Relaxed structures: Si4GeSn3

One point defect at a time was put into Si4GeSn3: Si vacancy (site 3 of 4); Sn-on-Si antisite (site 4 of 4). The perfect cell has 32 atoms. Its lattice was held, and the atoms relaxed.

Si4GeSn3 (R3m), relaxed in PBE (CP2K):
{"group": "R3m", "cell": {"a": 4.227, "c": 41.413}, "sites": [["Ge", "3a", 0, 0, 0.1248], ["Si", "3a", 0, 0, 0.0659], ["Si", "3a", 0, 0, 0.3137], ["Si", "3a", 0, 0, 0.5615], ["Si", "3a", 0, 0, 0.8091], ["Sn", "3a", 0, 0, 0.3773], ["Sn", "3a", 0, 0, 0.625], ["Sn", "3a", 0, 0, 0.8727]]}

A neutral Si vacancy (site 3 of 4) in Si4GeSn3 (R3m), 32-atom cell, relaxed in PBEsol (GPAW):
{"group": "R3m", "cell": {"a": 8.328, "c": 40.831}, "sites": [["Ge", "3a", 0, 0, 0.3745], ["Ge", "9b", 0.1667, 0.3334, 0.708], ["Si", "3a", 0, 0, 0.1865], ["Si", "3a", 0, 0, 0.435], ["Si", "3a", 0, 0, 0.69], ["Si", "9b", 0, 0.5, 0.434], ["Si", "9b", 0.0019, 0.501, 0.9378], ["Si", "9b", 0.0029, 0.5015, 0.6894], ["Si", "9b", 0.1735, 0.347, 0.5215], ["Sn", "3a", 0, 0, 0.123], ["Sn", "3a", 0, 0, 0.6261], ["Sn", "3a", 0, 0, 0.886], ["Sn", "9b", 0.0213, 0.5106, 0.6246], ["Sn", "9b", 0.1683, 0.3365, 0.4572], ["Sn", "9b", 0.1683, 0.3366, 0.2077]]}

A neutral Si vacancy (site 3 of 4) in Si4GeSn3 (R3m), 32-atom cell, relaxed in PBE (CP2K):
{"group": "R3m", "cell": {"a": 8.453, "c": 41.413}, "sites": [["Ge", "3a", 0, 0, 0.3753], ["Ge", "9b", 0.1667, 0.3334, 0.7083], ["Si", "3a", 0, 0, 0.1864], ["Si", "3a", 0, 0, 0.4352], ["Si", "3a", 0, 0, 0.6905], ["Si", "9b", 0.0018, 0.5009, 0.69], ["Si", "9b", 0.1667, 0.3334, 0.7674], ["Si", "9b", 0.1671, 0.3342, 0.2707], ["Si", "9b", 0.1726, 0.3452, 0.521], ["Sn", "3a", 0, 0, 0.1228], ["Sn", "3a", 0, 0, 0.6266], ["Sn", "3a", 0, 0, 0.8839], ["Sn", "9b", 0.0086, 0.5043, 0.6255], ["Sn", "9b", 0.1682, 0.3363, 0.4568], ["Sn", "9b", 0.1682, 0.3364, 0.2072]]}

A neutral Sn-on-Si antisite (site 4 of 4) in Si4GeSn3 (R3m), 32-atom cell, relaxed in PBEsol (GPAW):
{"group": "R3m", "cell": {"a": 8.328, "c": 40.831}, "sites": [["Ge", "3a", 0, 0, 0.8749], ["Ge", "9b", 0.0024, 0.5012, 0.8746], ["Si", "3a", 0, 0, 0.1908], ["Si", "3a", 0, 0, 0.4387], ["Si", "3a", 0, 0, 0.934], ["Si", "9b", 0.0001, 0.5001, 0.191], ["Si", "9b", 0.0045, 0.5023, 0.9333], ["Si", "9b", 0.1669, 0.3337, 0.0197], ["Si", "9b", 0.1676, 0.3353, 0.7727], ["Sn", "3a", 0, 0, 0.1282], ["Sn", "3a", 0, 0, 0.3754], ["Sn", "3a", 0, 0, 0.6181], ["Sn", "3a", 0, 0, 0.685], ["Sn", "9b", 0.0003, 0.5001, 0.1275], ["Sn", "9b", 0.001, 0.5005, 0.623], ["Sn", "9b", 0.1738, 0.3475, 0.7099]]}

A neutral Sn-on-Si antisite (site 4 of 4) in Si4GeSn3 (R3m), 32-atom cell, relaxed in PBE (CP2K):
{"group": "R3m", "cell": {"a": 8.453, "c": 41.413}, "sites": [["Ge", "3a", 0, 0, 0.8751], ["Ge", "9b", 0.0024, 0.5012, 0.8748], ["Si", "3a", 0, 0, 0.1908], ["Si", "3a", 0, 0, 0.4387], ["Si", "3a", 0, 0, 0.934], ["Si", "9b", 0, 0.5, 0.191], ["Si", "9b", 0.004, 0.502, 0.9333], ["Si", "9b", 0.1667, 0.3334, 0.0197], ["Si", "9b", 0.1678, 0.3357, 0.7727], ["Sn", "3a", 0, 0, 0.1283], ["Sn", "3a", 0, 0, 0.3753], ["Sn", "3a", 0, 0, 0.6182], ["Sn", "3a", 0, 0, 0.6853], ["Sn", "9b", 0.0002, 0.5001, 0.1274], ["Sn", "9b", 0.0009, 0.5005, 0.6228], ["Sn", "9b", 0.1737, 0.3475, 0.7098]]}
